Relaxed structures: ZrS2

In a sheet of ZrS2, a fraction x of the S atoms was replaced by Se. Every composition used one cell of 12 atoms with 8 of these sites, and the atoms and the in-plane lattice relaxed.

A sheet of Zr2SeS3, relaxed in PBE (VASP):
12
Lattice="-7.4218 0 0 3.7109 -6.4274 0 0 0 15.9573" pbc="T T F"
Se -3.711 -2.142 6.334
S -1.851 -5.353 6.549
S 1.851 -5.353 6.549
S 0 -2.148 6.549
Zr -1.855 -3.214 7.979
Zr 1.855 -3.214 7.979
Zr -3.711 0 7.979
Zr 0 0 7.979
S -3.711 -4.279 9.408
S -5.561 -1.074 9.408
S -1.86 -1.074 9.408
Se 0 -4.285 9.624

A sheet of Zr2Se3S, relaxed in PBE (VASP):
12
Lattice="-7.5394 0 0 3.7697 -6.5293 0 0 0 16.0371" pbc="T T F"
Se -1.89 -5.444 6.414
Se 1.89 -5.444 6.414
Se 0 -2.171 6.414
S -3.77 -2.176 6.634
Zr -1.885 -3.265 8.019
Zr 1.885 -3.265 8.019
Zr -3.77 0 8.019
Zr 0 0 8.019
S 0 -4.353 9.403
Se -3.77 -4.358 9.623
Se -5.659 -1.085 9.623
Se -1.88 -1.085 9.623

A sheet of ZrSe2, relaxed in PBE (VASP):
12
Lattice="-7.6037 0 0 3.8018 -6.585 0 0 0 16.077" pbc="T T F"
Se -1.901 -5.487 6.456
Se 1.901 -5.487 6.456
Se -3.802 -2.195 6.456
Se 0 -2.195 6.456
Zr -1.901 -3.292 8.038
Zr 1.901 -3.292 8.038
Zr -3.802 0 8.038
Zr 0 0 8.038
Se -3.802 -4.39 9.621
Se 0 -4.39 9.621
Se -5.703 -1.097 9.621
Se -1.901 -1.097 9.621
